Computed properties of HfTiTe4 (Imm2)

This crystal was built from HfTiS4 (Pmn21; itself made from TiO2 by substitution) by replacing S by Te.

Structure relaxed by r2SCAN in the program VASP. Also run on that structure: TPSS (VASP). Relaxed separately: PBEsol (VASP) and the machine-learned potential PET-OMat-S.

Computing times, on virtual CPUs of a shared Intel Xeon server
Method | k-points | One run
r2SCAN (VASP) | 6×6×3 | not given
r2SCAN (GPAW) | 6×6×3 | 5.9 min on 8 CPUs
PBEsol (VASP) | 6×6×3 | not given
TPSS (VASP) | 6×6×3 | not given
HSE06 (VASP) | 4×3×2 | not given
HSE12 (VASP) | 4×3×2 | not given
PET-OMat-S | n/a | under 1 s on 1 CPU
One run is the wall time to compute the 12-atom cell from scratch, at fixed geometry with those k-points, plus any analysis of its bands, orbitals and charges, which differs between methods.

To within 0.02 Å, the relaxed crystal has the higher symmetry I-4m2. In a test of crystals so near a higher symmetry, about one in twenty had stopped over 1 meV per atom short of its minimum. The density of states is a broadened average over interpolated bands, and can be 20% or more from the value at the Fermi level itself. A review of the runs doubts the band gap and density of states from r2SCAN (VASP), TPSS (VASP), HSE06 (VASP), HSE12 (VASP) and PET-OMat-S, as the cell's symmetry or starting geometry may have kept it from a lower structure.

data_HfTiTe4
_symmetry_space_group_name_H-M 'Imm2'
_symmetry_Int_Tables_number 44
_cell_length_a 5.635
_cell_length_b 5.636
_cell_length_c 11.552
_cell_angle_alpha 90
_cell_angle_beta 90
_cell_angle_gamma 90
loop_
_atom_site_label
_atom_site_fract_x
_atom_site_fract_y
_atom_site_fract_z
Te1 0 0 0.1143
Te2 0 0 0.6357
Te3 0.5 0 0.3708
Te4 0 0.5 0.3792
Ti1 0 0 0.875
Hf1 0.5 0 0.125

At 0 K, PBEsol finds no imaginary vibration at the zone centre, though PET-OMat-S finds it unstable, with imaginary vibration at the zone centre (down to 53i cm⁻¹).

Property | Method and value
Formation energy (eV/atom) | r2SCAN gives −0.688, PBEsol gives −0.544, PET-OMat-S gives −0.562
Volume per atom (Å³) | r2SCAN gives 30.57, PBEsol gives 27.89, PET-OMat-S gives 30.58
Bulk modulus (GPa) | PBEsol gives 38
Density of states within 0.4 eV of E_F (states/eV per atom) | r2SCAN gives 0.52, PBEsol gives 0.62, TPSS gives 0.60
Shear modulus (GPa) | PBEsol gives 27
Debye temperature from elasticity (K) | PBEsol gives 208

It has no band gap in r2SCAN, and the states at the Fermi level are mainly Ti d and Te p.